Relaxed structures: Y3ZnGa2

The outermost plane of Ga on both faces of a (110) film of Y3ZnGa2 was replaced by Al, In or Sn. The film has 24 atoms in its cell. They relaxed, at the in-plane lattice that an earlier step gave it.

A (110) film of Y3ZnGa2, about 10 Å thick, relaxed in PBEsol:
24
Lattice="10.6993 0 0 0 4.9545 0 0 0 20.4332" pbc="T T F"
Y 0 2.477 6.423
Y 3.559 2.477 6.435
Y 7.14 2.477 6.435
Ga 1.761 0 6.569
Ga 8.938 0 6.569
Zn 5.35 0 6.651
Zn 5.35 2.477 8.822
Ga 1.841 2.477 8.87
Ga 8.859 2.477 8.87
Y 0 0 9.091
Y 3.617 0 9.079
Y 7.082 0 9.079
Y 0 2.477 11.342
Y 3.617 2.477 11.355
Y 7.082 2.477 11.355
Ga 1.841 0 11.564
Zn 5.35 0 11.611
Ga 8.859 0 11.564
Zn 5.35 2.477 13.782
Ga 1.761 2.477 13.864
Ga 8.938 2.477 13.864
Y 0 0 14.01
Y 3.559 0 13.998
Y 7.14 0 13.998

A (110) film of Y3ZnGa2, about 10 Å thick, relaxed in r2SCAN:
24
Lattice="10.6993 0 0 0 4.9545 0 0 0 20.4332" pbc="T T F"
Y 0 2.477 6.336
Y 3.563 2.477 6.336
Y 7.137 2.477 6.336
Ga 1.772 0 6.511
Ga 8.927 0 6.511
Zn 5.35 0 6.606
Ga 1.843 2.477 8.825
Zn 5.35 2.477 8.751
Ga 8.856 2.477 8.825
Y 0 0 9.069
Y 3.615 0 9.071
Y 7.084 0 9.071
Y 0 2.477 11.364
Y 3.615 2.477 11.363
Y 7.084 2.477 11.363
Ga 1.843 0 11.608
Ga 8.856 0 11.608
Zn 5.35 0 11.682
Zn 5.35 2.477 13.827
Ga 1.772 2.477 13.922
Ga 8.927 2.477 13.922
Y 0 0 14.097
Y 3.563 0 14.097
Y 7.137 0 14.097

A (110) film of Y3ZnGa2, about 10 Å thick, with Al for the outermost Ga, relaxed in PBEsol:
24
Lattice="10.6993 0 0 0 4.9545 0 0 0 20.5875" pbc="T T F"
Y 0 2.477 6.43
Y 3.59 2.477 6.479
Y 7.109 2.477 6.479
Al 1.748 0 6.641
Al 8.951 0 6.641
Zn 5.35 0 6.758
Ga 1.834 2.477 8.876
Zn 5.35 2.477 8.865
Ga 8.866 2.477 8.876
Y 0 0 9.207
Y 3.607 0 9.179
Y 7.093 0 9.179
Y 0 2.477 11.38
Y 3.607 2.477 11.409
Y 7.093 2.477 11.409
Ga 1.834 0 11.712
Zn 5.35 0 11.722
Ga 8.866 0 11.712
Zn 5.35 2.477 13.829
Al 1.748 2.477 13.946
Al 8.951 2.477 13.946
Y 3.59 0 14.108
Y 7.109 0 14.108
Y 0 0 14.157

A (110) film of Y3ZnGa2, about 10 Å thick, with Al for the outermost Ga, relaxed in r2SCAN:
24
Lattice="10.6993 0 0 0 4.9545 0 0 0 20.5875" pbc="T T F"
Y 0 2.477 6.32
Y 3.594 2.477 6.366
Y 7.105 2.477 6.366
Al 1.753 0 6.613
Al 8.946 0 6.613
Zn 5.35 0 6.714
Ga 1.834 2.477 8.811
Zn 5.35 2.477 8.784
Ga 8.865 2.477 8.811
Y 0 0 9.197
Y 3.606 0 9.175
Y 7.093 0 9.175
Y 0 2.477 11.391
Y 3.606 2.477 11.412
Y 7.093 2.477 11.412
Ga 1.834 0 11.776
Zn 5.35 0 11.804
Ga 8.865 0 11.776
Zn 5.35 2.477 13.873
Al 1.753 2.477 13.974
Al 8.946 2.477 13.974
Y 3.594 0 14.221
Y 7.105 0 14.221
Y 0 0 14.268

A (110) film of Y3ZnGa2, about 10 Å thick, with In for the outermost Ga, relaxed in PBEsol:
24
Lattice="10.6993 0 0 0 4.9545 0 0 0 20.5875" pbc="T T F"
In 1.804 0 6.482
In 8.895 0 6.482
Y 0 2.477 6.488
Y 3.653 2.477 6.477
Y 7.046 2.477 6.477
Zn 5.35 0 6.731
Ga 1.864 2.477 8.904
Zn 5.35 2.477 8.912
Ga 8.835 2.477 8.904
Y 0 0 9.203
Y 3.627 0 9.171
Y 7.073 0 9.171
Y 0 2.477 11.385
Y 3.627 2.477 11.417
Y 7.073 2.477 11.417
Ga 1.864 0 11.684
Zn 5.35 0 11.676
Ga 8.835 0 11.684
Zn 5.35 2.477 13.857
Y 0 0 14.1
Y 3.653 0 14.111
Y 7.046 0 14.111
In 1.804 2.477 14.106
In 8.895 2.477 14.106

A (110) film of Y3ZnGa2, about 10 Å thick, with In for the outermost Ga, relaxed in r2SCAN:
24
Lattice="10.6993 0 0 0 4.9545 0 0 0 20.5875" pbc="T T F"
In 1.81 0 6.433
In 8.89 0 6.433
Y 0 2.477 6.389
Y 3.654 2.477 6.366
Y 7.046 2.477 6.366
Zn 5.35 0 6.691
Zn 5.35 2.477 8.833
Ga 1.865 2.477 8.852
Ga 8.835 2.477 8.852
Y 0 0 9.187
Y 3.623 0 9.167
Y 7.076 0 9.167
Y 0 2.477 11.401
Y 3.623 2.477 11.42
Y 7.076 2.477 11.42
Ga 1.865 0 11.736
Ga 8.835 0 11.736
Zn 5.35 0 11.754
Zn 5.35 2.477 13.897
Y 0 0 14.198
Y 3.654 0 14.221
Y 7.046 0 14.221
In 1.81 2.477 14.154
In 8.89 2.477 14.154

A (110) film of Y3ZnGa2, about 10 Å thick, with Sn for the outermost Ga, relaxed in PBEsol:
24
Lattice="10.6993 0 0 0 4.9545 0 0 0 20.5875" pbc="T T F"
Sn 1.865 0 6.183
Sn 8.834 0 6.183
Y 0 2.477 6.351
Zn 5.35 0 6.709
Y 3.529 2.477 6.669
Y 7.171 2.477 6.669
Y 0 0 8.968
Y 3.588 0 9.09
Y 7.111 0 9.09
Ga 1.761 2.477 9.064
Zn 5.35 2.477 9.055
Ga 8.939 2.477 9.064
Ga 1.761 0 11.523
Zn 5.35 0 11.533
Ga 8.939 0 11.523
Y 3.588 2.477 11.498
Y 7.111 2.477 11.498
Y 0 2.477 11.619
Y 3.529 0 13.918
Y 7.171 0 13.918
Zn 5.35 2.477 13.879
Y 0 0 14.236
Sn 1.865 2.477 14.404
Sn 8.834 2.477 14.404

A (110) film of Y3ZnGa2, about 10 Å thick, with Sn for the outermost Ga, relaxed in r2SCAN:
24
Lattice="10.6993 0 0 0 4.9545 0 0 0 20.5875" pbc="T T F"
Sn 1.886 0 6.019
Sn 8.813 0 6.019
Y 0 2.477 6.185
Y 3.513 2.477 6.628
Y 7.186 2.477 6.628
Zn 5.35 0 6.663
Y 0 0 8.875
Y 3.566 0 9.061
Y 7.134 0 9.061
Ga 1.721 2.477 9.054
Zn 5.35 2.477 9.057
Ga 8.979 2.477 9.054
Ga 1.721 0 11.534
Zn 5.35 0 11.53
Ga 8.979 0 11.534
Y 3.566 2.477 11.527
Y 7.134 2.477 11.527
Y 0 2.477 11.712
Zn 5.35 2.477 13.925
Y 3.513 0 13.959
Y 7.186 0 13.959
Y 0 0 14.403
Sn 1.886 2.477 14.569
Sn 8.813 2.477 14.569
